Relaxed structures: CaCu2P2

Films of CaCu2P2 with (100) faces were cut to different thicknesses. Each has the bulk's composition, and bare surfaces. Indices refer to the conventional cell of the ordered crystal (P4/nmm). The in-plane lattice was held at the bulk's, and all atoms relaxed.

CaCu2P2 (P4/nmm), relaxed in PBEsol (Quantum ESPRESSO):
{"group": "P4/nmm", "origin": 2, "cell": {"a": 3.962, "c": 9.73}, "sites": [["Ca", "2c", 0.25, 0.25, 0.7552], ["Cu", "2a", 0.25, 0.75, 0], ["Cu", "2c", 0.25, 0.25, 0.3692], ["P", "2b", 0.25, 0.75, 0.5], ["P", "2c", 0.25, 0.25, 0.1352]]}

The (100) surface of CaCu2P2 (P4/nmm), 4.0 Å film, relaxed in r2SCAN (VASP):
10
Lattice="4.0172 0 0 0 9.753 0 0 0 14.9836" pbc="T T F"
P 2.009 4.806 6.162
Ca 0 6.91 6.475
Cu 0 3.867 6.609
P 0 1.502 6.774
Cu 2.009 0.398 6.904
Cu 0 9.355 8.08
P 2.009 8.251 8.21
Cu 2.009 5.886 8.375
Ca 2.009 2.843 8.508
P 0 4.948 8.822

The (100) surface of CaCu2P2 (P4/nmm), 4.0 Å film, relaxed in PBEsol (Quantum ESPRESSO):
10
Lattice="3.9617 0 0 0 9.7311 0 0 0 14.9836" pbc="T T F"
P 1.981 4.808 6.187
Ca 0 6.891 6.49
Cu 0 3.844 6.611
P 0 1.511 6.767
Cu 1.981 0.398 6.909
Cu 0 9.333 8.075
P 1.981 8.22 8.216
Cu 1.981 5.887 8.373
Ca 1.981 2.84 8.494
P 0 4.923 8.797

The (100) surface of CaCu2P2 (P4/nmm), 6.0 Å film, relaxed in r2SCAN (VASP):
15
Lattice="4.0172 0 0 0 9.753 0 0 0 16.9672" pbc="T T F"
P 2.009 4.92 6.274
P 0 1.317 6.444
Cu 0 3.663 6.42
Ca 0 7.129 6.553
Cu 2.009 0.234 6.818
Cu 0 0.01 8.484
Ca 2.009 2.614 8.484
P 0 4.799 8.484
Cu 2.009 5.908 8.484
P 2.009 8.318 8.484
Cu 2.009 0.234 10.149
Ca 0 7.129 10.414
P 0 1.317 10.523
Cu 0 3.663 10.547
P 2.009 4.92 10.693

The (100) surface of CaCu2P2 (P4/nmm), 6.0 Å film, relaxed in PBEsol (Quantum ESPRESSO):
15
Lattice="3.9617 0 0 0 9.7311 0 0 0 16.9672" pbc="T T F"
P 1.981 4.904 6.311
P 0 1.327 6.447
Cu 0 3.647 6.444
Ca 0 7.11 6.576
Cu 1.981 0.227 6.833
Cu 0 0.012 8.484
Ca 1.981 2.602 8.484
P 0 4.782 8.484
Cu 1.981 5.923 8.484
P 1.981 8.301 8.484
Cu 1.981 0.227 10.135
Ca 0 7.11 10.391
P 0 1.327 10.52
Cu 0 3.647 10.523
P 1.981 4.904 10.657

The (100) surface of CaCu2P2 (P4/nmm), 7.9 Å film, relaxed in r2SCAN (VASP):
20
Lattice="4.0172 0 0 0 9.753 0 0 0 18.9509" pbc="T T F"
P 2.009 4.939 6.175
Cu 0 3.724 6.401
P 0 1.348 6.492
Ca 0 7.205 6.503
Cu 2.009 0.241 6.795
Cu 2.009 6.005 8.334
Ca 2.009 2.596 8.447
P 2.009 8.371 8.405
Cu 0 0.033 8.506
P 0 4.842 8.484
Cu 2.009 9.72 10.445
P 0 1.382 10.546
P 2.009 4.911 10.467
Ca 0 7.157 10.503
Cu 0 3.748 10.616
Cu 0 9.512 12.156
Ca 2.009 2.548 12.448
Cu 2.009 6.029 12.549
P 2.009 8.405 12.459
P 0 4.814 12.776

The (100) surface of CaCu2P2 (P4/nmm), 7.9 Å film, relaxed in PBEsol (Quantum ESPRESSO):
20
Lattice="3.9617 0 0 0 9.7311 0 0 0 18.9509" pbc="T T F"
P 1.981 4.909 6.268
Cu 0 3.684 6.447
P 0 1.345 6.507
Ca 0 7.198 6.557
Cu 1.981 0.228 6.804
Cu 1.981 6.026 8.387
P 1.981 8.357 8.423
Cu 0 0.028 8.526
Ca 1.981 2.567 8.465
P 0 4.837 8.472
Cu 1.981 9.703 10.425
P 0 1.374 10.527
P 1.981 4.894 10.479
Ca 0 7.164 10.486
Cu 0 3.705 10.564
Cu 0 9.503 12.147
Ca 1.981 2.533 12.394
P 1.981 8.386 12.444
Cu 1.981 6.047 12.504
P 0 4.822 12.683
